Relaxed structures: VN

In VN, every V atom was replaced by Sc, Ti, Zr or In. Each began in the structure of VN, and the atoms and the lattice relaxed within its symmetry.

TiN (Fm-3m), held on the lattice of VN, relaxed in r2SCAN (VASP):
{"group": "Fm-3m", "cell": {"a": 4.106}, "sites": [["N", "4b", 0, 0, 0.5], ["Ti", "4a", 0, 0, 0]]}

TiN (Fm-3m), held on the lattice of VN, relaxed in PBEsol (ABINIT):
{"group": "Fm-3m", "cell": {"a": 4.073}, "sites": [["N", "4b", 0, 0, 0.5], ["Ti", "4a", 0, 0, 0]]}
